Relaxed structures: PtNi4

In PtNi4, every Pt atom was replaced by In or Au. Each began in the structure of PtNi4, and the atoms and the lattice relaxed within its symmetry.

PtNi4 (Immm), spin-polarized, relaxed in PBEsol (VASP):
{"group": "Immm", "cell": {"a": 2.582, "b": 3.491, "c": 12.692}, "sites": [["Ni", "4i", 0, 0, 0.2028], ["Ni", "4i", 0, 0, 0.3923], ["Pt", "2a", 0, 0, 0]]}

InNi4 (Immm), spin-polarized, relaxed in PBEsol (VASP):
{"group": "Immm", "cell": {"a": 2.756, "b": 3.267, "c": 13.495}, "sites": [["In", "2a", 0, 0, 0], ["Ni", "4i", 0, 0, 0.2061], ["Ni", "4i", 0, 0, 0.3849]]}

AuNi4 (Immm), spin-polarized, relaxed in r2SCAN (VASP):
{"group": "Immm", "cell": {"a": 2.634, "b": 3.435, "c": 13.305}, "sites": [["Au", "2a", 0, 0, 0], ["Ni", "4i", 0, 0, 0.2047], ["Ni", "4i", 0, 0, 0.3843]]}

InNi4 (Immm), held on the lattice of PtNi4, spin-polarized, relaxed in r2SCAN (VASP):
{"group": "Immm", "cell": {"a": 2.599, "b": 3.507, "c": 12.789}, "sites": [["In", "2a", 0, 0, 0], ["Ni", "4i", 0, 0, 0.2058], ["Ni", "4i", 0, 0, 0.3879]]}

InNi4 (Immm), held on the lattice of PtNi4, spin-polarized, relaxed in PBEsol (VASP):
{"group": "Immm", "cell": {"a": 2.582, "b": 3.491, "c": 12.692}, "sites": [["In", "2a", 0, 0, 0], ["Ni", "4i", 0, 0, 0.205], ["Ni", "4i", 0, 0, 0.3884]]}
